Hexagonal Li2AgAs from first principles

This crystal was built from Li2CuAs (P63/mmc) by replacing Cu by Ag.

How was it computed?
We optimised the atoms and lattice with plane-wave r2SCAN in our DFT code, keeping the symmetry. For comparison we relaxed it with the hybrid HSE06 (our DFT code) and PBEsol (our DFT code).

Computing times, on virtual CPUs of a shared AMD EPYC server
Method | k-points | One run
r2SCAN (our DFT code) | 11×11×5 | 41 s on 1 CPU
r2SCAN (VASP) | 11×11×5 | not given
PBEsol (our DFT code) | 11×11×5 | 21 s on 1 CPU
r2SCAN+SOC (our DFT code) | 11×11×5 | 50 s on 2 CPUs
HSEsol (our DFT code) | 9×9×4 | 35 s on 6 CPUs
HSE06 (our DFT code) | 9×9×4 | 32 s on 6 CPUs
One run is the wall time to compute the 8-atom cell from scratch, at fixed geometry with those k-points, plus any analysis of its bands, orbitals and charges, which differs between methods.

HSE06 tends to make a metal's bands too wide and its moments too large, so a GGA is often nearer to measurement. The density of states is a broadened average over interpolated bands, and can be 20% or more from the value at the Fermi level itself.

Where are the atoms?
The crystal is hexagonal (P63/mmc). Its primitive cell in JSON:
{"lattice_angstrom": [[4.4817, 0.0, 0.0], [-2.2409, 3.8813, 0.0], [0.0, 0.0, 7.834]], "species": ["Li", "Li", "Li", "Li", "Ag", "Ag", "As", "As"], "fractional": [[0.3333, 0.6667, 0.5826], [0.6667, 0.3333, 0.4174], [0.6667, 0.3333, 0.0826], [0.3333, 0.6667, 0.9174], [0.0, 0.0, 0.25], [0.0, 0.0, 0.75], [0.3333, 0.6667, 0.25], [0.6667, 0.3333, 0.75]]}

What does the calculation predict?
Property | Method and value
Formation energy (eV/atom) | r2SCAN gives −0.555, HSE06 gives −0.566, PBEsol gives −0.489
Volume per atom (Å³) | r2SCAN gives 17.03, HSE06 gives 17.09, PBEsol gives 16.61
Bulk modulus (GPa) | HSE06 gives 49, PBEsol gives 51
Density of states at E_F (states/eV per atom) | r2SCAN gives 0.05, HSE06 gives 0.03, PBEsol gives 0.07
Shear modulus (GPa) | HSE06 gives 25, PBEsol gives 27

It has no band gap in r2SCAN. It has none in HSEsol or HSE06 either.

What is known of its stability?
At 0 K, PBEsol finds an imaginary vibration in a supercell of 256 atoms, which may only come from too few k-points, though the hybrid HSEsol in our DFT code finds no imaginary vibration at the zone centre.